Pb4SSe2Te (Pm)

This crystal was derived from Ge4SSe2Te (Pm; itself made from GeSe by substitution) by replacing Ge by Pb.

We optimised the atoms and lattice with plane-wave rev-vdW-DF2 in VASP, keeping the symmetry. We then ran r2SCAN (VASP) and LDA (GPAW) on the result.

Computing times, on virtual CPUs of a shared server
Method | k-points | One run
rev-vdW-DF2 (VASP) | 5×6×2 | not given
LDA (GPAW) | 5×6×2 | 2.7 min on 2 CPUs
r2SCAN (VASP) | 5×6×2 | not given
One run is the wall time to compute the 8-atom cell from scratch, at fixed geometry with those k-points, plus any analysis of its bands, orbitals and charges, which differs between methods.

An atom moved by 1.2 Å as the cell relaxed, so its bonds may not be those that it was built with. Spin-orbit coupling is left out of the properties listed below, though the crystal holds Pb and Te. The formation energy's elemental references include the S8 molecule. In rev-vdW-DF2, the valence edge lies off the points of symmetry and was only roughly located, which at times puts the hole mass 10% or more off.

The crystal is monoclinic (Pm). Its primitive cell in POSCAR format:
Pb4SSe2Te
1.0
0.0325 0 4.4144
0 4.3865 0
-12.5482 0 0.0131
S Pb Se Te
1 4 2 1
Direct
0.2763 0 0.874
0.7147 0.5 0.8825
0.2422 0 0.1285
0.261 0 0.6454
0.7377 0.5 0.3668
0.7517 0.5 0.1189
0.2525 0 0.3658
0.7638 0.5 0.6181

Property | Method and value
Band gap (eV) | rev-vdW-DF2 gives 0.39, r2SCAN gives 0.60, LDA gives 0.32
Formation energy (eV/atom) | rev-vdW-DF2 gives −0.515
Volume per atom (Å³) | rev-vdW-DF2 gives 30.37
Harmonic-mean electron mass (m_e) | rev-vdW-DF2 gives 0.371, r2SCAN gives 0.371, LDA gives 0.340
Harmonic-mean hole mass (m_e) | rev-vdW-DF2 gives 0.24, LDA gives 0.23

In rev-vdW-DF2 the gap is nearly direct; the valence edge is mainly Te p and Pb s.